Relaxed structures: MnAl12

Biaxial strain was applied to MnAl12 in the (001) plane. Positive strain is tensile. The atoms and the rest of the lattice relaxed, so that the only stress is the imposed one.

MnAl12 (Im-3), relaxed in rMS-RPBEl (VASP):
{"group": "Im-3", "cell": {"a": 7.471}, "sites": [["Al", "24g", 0, 0.3065, 0.1843], ["Mn", "2a", 0, 0, 0]]}

MnAl12 (Im-3), -1.5% biaxial strain in the (001) plane, relaxed in r2SCAN (VASP):
{"group": "Immm", "cell": {"a": 7.295, "b": 7.295, "c": 7.465}, "sites": [["Al", "8l", 0, 0.3051, 0.1844], ["Al", "8m", 0.1851, 0, 0.3037], ["Al", "8n", 0.1932, 0.3146, 0.5], ["Mn", "2a", 0, 0, 0]]}

MnAl12 (Im-3), -1.5% biaxial strain in the (001) plane, relaxed in PBEsol (GPAW):
{"group": "Immm", "cell": {"a": 7.318, "b": 7.318, "c": 7.492}, "sites": [["Al", "8l", 0, 0.3056, 0.1839], ["Al", "8m", 0.1848, 0, 0.3045], ["Al", "8n", 0.1927, 0.3149, 0.5], ["Mn", "2a", 0, 0, 0]]}

MnAl12 (Im-3), -1.5% biaxial strain in the (001) plane, relaxed in rMS-RPBEl (VASP):
{"group": "Immm", "cell": {"a": 7.359, "b": 7.359, "c": 7.529}, "sites": [["Al", "8l", 0, 0.3067, 0.1834], ["Al", "8m", 0.1843, 0, 0.3058], ["Al", "8n", 0.1918, 0.3155, 0.5], ["Mn", "2a", 0, 0, 0]]}

MnAl12 (Im-3), -0.75% biaxial strain in the (001) plane, relaxed in r2SCAN (VASP):
{"group": "Immm", "cell": {"a": 7.35, "b": 7.35, "c": 7.435}, "sites": [["Al", "8l", 0, 0.3049, 0.1848], ["Al", "8m", 0.1852, 0, 0.3042], ["Al", "8n", 0.1942, 0.3147, 0.5], ["Mn", "2a", 0, 0, 0]]}

MnAl12 (Im-3), -0.75% biaxial strain in the (001) plane, relaxed in PBEsol (GPAW):
{"group": "Immm", "cell": {"a": 7.374, "b": 7.374, "c": 7.46}, "sites": [["Al", "8l", 0, 0.3055, 0.1844], ["Al", "8m", 0.1848, 0, 0.305], ["Al", "8n", 0.1936, 0.3151, 0.5], ["Mn", "2a", 0, 0, 0]]}

MnAl12 (Im-3), -0.75% biaxial strain in the (001) plane, relaxed in rMS-RPBEl (VASP):
{"group": "Immm", "cell": {"a": 7.415, "b": 7.415, "c": 7.5}, "sites": [["Al", "8l", 0, 0.3066, 0.1838], ["Al", "8m", 0.1843, 0, 0.3062], ["Al", "8n", 0.1926, 0.3156, 0.5], ["Mn", "2a", 0, 0, 0]]}

MnAl12 (Im-3), +0.75% biaxial strain in the (001) plane, relaxed in r2SCAN (VASP):
{"group": "Immm", "cell": {"a": 7.377, "b": 7.462, "c": 7.462}, "sites": [["Al", "8l", 0, 0.3032, 0.1856], ["Al", "8m", 0.1861, 0, 0.3043], ["Al", "8n", 0.1951, 0.3144, 0.5], ["Mn", "2a", 0, 0, 0]]}

MnAl12 (Im-3), +0.75% biaxial strain in the (001) plane, relaxed in PBEsol (GPAW):
{"group": "Immm", "cell": {"a": 7.4, "b": 7.486, "c": 7.486}, "sites": [["Al", "8l", 0, 0.3041, 0.185], ["Al", "8m", 0.1855, 0, 0.3052], ["Al", "8n", 0.1944, 0.315, 0.5], ["Mn", "2a", 0, 0, 0]]}

MnAl12 (Im-3), +0.75% biaxial strain in the (001) plane, relaxed in rMS-RPBEl (VASP):
{"group": "Immm", "cell": {"a": 7.442, "b": 7.527, "c": 7.527}, "sites": [["Al", "8l", 0, 0.3055, 0.1844], ["Al", "8m", 0.1849, 0, 0.3064], ["Al", "8n", 0.1932, 0.3156, 0.5], ["Mn", "2a", 0, 0, 0]]}

MnAl12 (Im-3), +1.5% biaxial strain in the (001) plane, relaxed in r2SCAN (VASP):
{"group": "Immm", "cell": {"a": 7.344, "b": 7.517, "c": 7.517}, "sites": [["Al", "8l", 0, 0.3014, 0.1859], ["Al", "8m", 0.1868, 0, 0.304], ["Al", "8n", 0.1949, 0.3141, 0.5], ["Mn", "2a", 0, 0, 0]]}

MnAl12 (Im-3), +1.5% biaxial strain in the (001) plane, relaxed in PBEsol (GPAW):
{"group": "Immm", "cell": {"a": 7.367, "b": 7.541, "c": 7.541}, "sites": [["Al", "8l", 0, 0.3025, 0.1852], ["Al", "8m", 0.1862, 0, 0.305], ["Al", "8n", 0.1942, 0.3149, 0.5], ["Mn", "2a", 0, 0, 0]]}

MnAl12 (Im-3), +1.5% biaxial strain in the (001) plane, relaxed in rMS-RPBEl (VASP):
{"group": "Immm", "cell": {"a": 7.41, "b": 7.583, "c": 7.583}, "sites": [["Al", "8l", 0, 0.3041, 0.1845], ["Al", "8m", 0.1856, 0, 0.3061], ["Al", "8n", 0.193, 0.3155, 0.5], ["Mn", "2a", 0, 0, 0]]}

MnAl12 (Im-3), +1.5% biaxial strain in the (001) plane, other dimensions held, relaxed in r2SCAN (VASP):
{"group": "Immm", "cell": {"a": 7.406, "b": 7.517, "c": 7.517}, "sites": [["Al", "8l", 0, 0.3019, 0.1862], ["Al", "8m", 0.1868, 0, 0.3035], ["Al", "8n", 0.1956, 0.3138, 0.5], ["Mn", "2a", 0, 0, 0]]}

MnAl12 (Im-3), +1.5% biaxial strain in the (001) plane, other dimensions held, relaxed in PBEsol (GPAW):
{"group": "Immm", "cell": {"a": 7.43, "b": 7.541, "c": 7.541}, "sites": [["Al", "8l", 0, 0.3031, 0.1854], ["Al", "8m", 0.1861, 0, 0.3046], ["Al", "8n", 0.1948, 0.3146, 0.5], ["Mn", "2a", 0, 0, 0]]}

MnAl12 (Im-3), +1.5% biaxial strain in the (001) plane, other dimensions held, relaxed in rMS-RPBEl (VASP):
{"group": "Immm", "cell": {"a": 7.471, "b": 7.583, "c": 7.583}, "sites": [["Al", "8l", 0, 0.3046, 0.1847], ["Al", "8m", 0.1854, 0, 0.3059], ["Al", "8n", 0.1935, 0.3153, 0.5], ["Mn", "2a", 0, 0, 0]]}
